Crystal record: PtCu3Al6 (Pm)

The starting structure is that of Cu2Al3 (P-3m1), with 1/4 of the Cu replaced by Pt in one ordered arrangement.

Method
VASP relaxed the cell in PBEsol, with PBE PAW potentials (Al, Cu, Pt), a 500 eV cutoff, Gaussian smearing of 0.1 eV. A copy was also relaxed with the machine-learned potential PET-MAD-S 1.6.

Computing times, on virtual CPUs of a shared server
Method | k-points | One run
PBEsol (VASP) | 7×8×5 | not given
r2SCAN (GPAW) | 7×8×5 | 5.9 min on 8 CPUs
PET-MAD-S 1.6 | n/a | under 1 s on 1 CPU
One run is the wall time to compute the 10-atom cell from scratch, at fixed geometry with those k-points, plus any analysis of its bands, orbitals and charges, which differs between methods.

The density of states is a broadened average over interpolated bands, and can be 20% or more from the value at the Fermi level itself. The k-mesh alone can make changes of about 3% in the density of states, so its trend here is hardly resolved.

Structure
data_PtCu3Al6
_symmetry_space_group_name_H-M 'Pm'
_symmetry_Int_Tables_number 6
_cell_length_a 5.02
_cell_length_b 4.152
_cell_length_c 7.167
_cell_angle_alpha 90
_cell_angle_beta 90.33
_cell_angle_gamma 90
loop_
_atom_site_label
_atom_site_fract_x
_atom_site_fract_y
_atom_site_fract_z
Al1 0.9988 0 0.9956
Al2 0.3509 0.5 0.831
Al3 0.6462 0 0.6676
Al4 0.0098 0.5 0.504
Al5 0.3559 0 0.3351
Al6 0.647 0.5 0.167
Cu1 0.8394 0.5 0.8289
Cu2 0.1545 0 0.6651
Cu3 0.8443 0 0.3397
Pt1 0.1532 0.5 0.1661

Properties
Property | PBEsol | PET-MAD-S 1.6
Formation energy (eV/atom) | −0.386 | −0.431
Volume per atom (Å³) | 14.94 | 14.97
Bulk modulus (GPa) | n/a | 121
Density of states at E_F (states/eV per atom) | 0.27 | n/a

It has no band gap in PBEsol. The force field EAM has no result, as it relaxes the parent to another structure.

Stability
At 0 K, PET-MAD-S 1.6 finds no imaginary vibration in a supercell of 40 atoms.